Mg2MnCo (P63cm)

The starting structure is that of Mg3Pt (P63cm), with the Mg on one of its sites replaced by Mn, and Pt replaced by Co.

VASP relaxed the atoms and the lattice in PBE, with PBE PAW potentials (Mg, Mn_pv, Co), a 520 eV cutoff, Gaussian smearing of 0.1 eV and 4×4×4 k-points along the computed cell's own vectors. The spins are collinear and spin–orbit coupling is left out, so no moment has an orbital part. An atom's moment is the part within a sphere round it, so the atoms' moments needn't add up to the cell's. In a test, such moments on V to Ni lay typically 0.2 to 0.4 μB from measured ordered moments.

Computing times, on virtual CPUs of a shared server
Method | k-points | Work | Runs | Total CPU time
PBE (VASP) | 4×4×4 | 1 cell of 24 atoms, relaxed | 5 | 3.3 h
A total includes any relaxation, mostly from another method's geometry, and further runs for band edges, spin states, other properties or references, whose cells and meshes can differ.

The PBE formation energy is against the pure elements, each relaxed by the same method, and has no fitted corrections. In a test on known compounds, such values lay typically 0.05 eV per atom from measured enthalpies, and over 0.18 in one case of ten.

The crystal is hexagonal, P63cm (No. 185), with a = 7.577 Å, c = 7.768 Å. These and the sites are of the conventional cell, and the computed one has 24 atoms.

Element | Site | Position | Spin moment in PBE (μB)
Mg | 2a | 0, 0, 0.3504 | −0.04
Mg | 4b | 1/3, 2/3, 0.1796 | −0.02
Mg | 6c | 0, 0.6189, 0.4288 | −0.03
Mn | 6c | 0, 0.7407, 0.0973 | 3.32
Co | 6c | 0, 0.3151, 0.2593 | 0.92

Property | Method and value
Net spin moment of the 24-atom cell | PBE gives 25.05 μB
Formation energy | PBE gives 0.174 eV/atom
Volume | PBE gives 16.09 Å³ per atom

In PBE the state given has parallel spins, and no gap or one of under 0.1 eV. Its spins started with sizes of 4 μB on Mn and 2.5 μB on Co. The crystal was first relaxed from a start with parallel spins, and two other patterns of signs were then tried at that geometry. Both ended with much the same moments as the first. An order that wasn't tried may lie lower. The relaxation kept the symmetry of the atoms and their starting spins. Any distortions of under 0.02 Å were then averaged out.

As the formation energy is positive, the crystal is unstable against its elements in this method.